Relaxed structures: GeSeTe

Sheets with different numbers of (100) layers were taken from layered GeSeTe, stacked as in the bulk. Indices refer to the conventional cell of the ordered crystal (C2/m). Each sheet stands free in vacuum, and its atoms and in-plane lattice relaxed.

GeSeTe (C2/m), relaxed in rVV10:
{"group": "C2/m", "cell": {"a": 14.885, "b": 3.658, "c": 6.596, "beta": 93.14}, "sites": [["Ge", "4i", 0.105, 0, 0.1314], ["Se", "4i", 0.1983, 0.5, 0.2717], ["Te", "4i", 0.0627, 0, 0.7148]]}

GeSeTe (C2/m), relaxed in r2SCAN+D3(BJ)+SOC:
{"group": "C2/m", "cell": {"a": 14.492, "b": 3.733, "c": 6.508, "beta": 94.14}, "sites": [["Ge", "4i", 0.1028, 0, 0.136], ["Se", "4i", 0.1956, 0.5, 0.2634], ["Te", "4i", 0.0643, 0, 0.7381]]}

A sheet of GeSeTe (C2/m), 1 layer, relaxed in r2SCAN+D3(BJ):
6
Lattice="3.5702 0 0 0 6.4975 0 0 0 18.8955" pbc="T T F"
Se 1.785 1.568 6.596
Ge 0 0.783 7.955
Te 0 4.636 8.501
Te 0 1.861 10.395
Ge 0 5.714 10.94
Se 1.785 4.929 12.3

A sheet of GeSeTe (C2/m), 1 layer, relaxed in rVV10:
6
Lattice="3.621 0 0 0 6.5761 0 0 0 18.8955" pbc="T T F"
Se 1.811 1.639 6.532
Ge 0 0.794 7.912
Te 0 4.645 8.477
Te 0 1.931 10.419
Ge 0 5.782 10.984
Se 1.811 4.938 12.364

A sheet of GeSeTe (C2/m), 1 layer, relaxed in r2SCAN+D3(BJ)+SOC:
6
Lattice="3.5746 0 0 0 6.5081 0 0 0 18.8955" pbc="T T F"
Se 1.787 1.57 6.596
Ge 0 0.784 7.954
Te 0 4.645 8.499
Te 0 1.863 10.397
Ge 0 5.724 10.941
Se 1.787 4.938 12.3

A sheet of GeSeTe (C2/m), 2 layers, relaxed in r2SCAN+D3(BJ):
12
Lattice="3.6102 0 0 0 6.4897 0 0 0 26.3264" pbc="T T F"
Se 1.805 1.581 6.641
Ge 0 0.849 8.012
Te 0 4.721 8.549
Te 0 1.92 10.426
Ge 0 5.784 10.988
Se 1.805 4.969 12.329
Se 0 1.921 13.997
Ge 1.805 1.106 15.339
Te 1.805 4.971 15.901
Te 1.805 2.17 17.777
Ge 1.805 6.041 18.314
Se 0 5.309 19.686

A sheet of GeSeTe (C2/m), 2 layers, relaxed in rVV10:
12
Lattice="3.6454 0 0 0 6.5813 0 0 0 26.3264" pbc="T T F"
Se 1.823 1.687 6.523
Ge 0 0.889 7.918
Te 0 4.758 8.491
Te 0 2.021 10.403
Ge 0 5.882 11.009
Se 1.823 4.973 12.367
Se 0 2.015 13.96
Ge 1.823 1.106 15.318
Te 1.823 4.966 15.924
Te 1.823 2.229 17.835
Ge 1.823 6.098 18.408
Se 0 5.301 19.804

A sheet of GeSeTe (C2/m), 2 layers, relaxed in r2SCAN+D3(BJ)+SOC:
12
Lattice="3.6286 0 0 0 6.4981 0 0 0 26.3264" pbc="T T F"
Se 1.814 1.559 6.648
Ge 0 0.836 8.019
Te 0 4.723 8.559
Te 0 1.896 10.435
Ge 0 5.778 10.996
Se 1.814 4.973 12.338
Se 0 1.926 13.989
Ge 1.814 1.121 15.331
Te 1.814 5.003 15.892
Te 1.814 2.176 17.768
Ge 1.814 6.063 18.308
Se 0 5.34 19.679
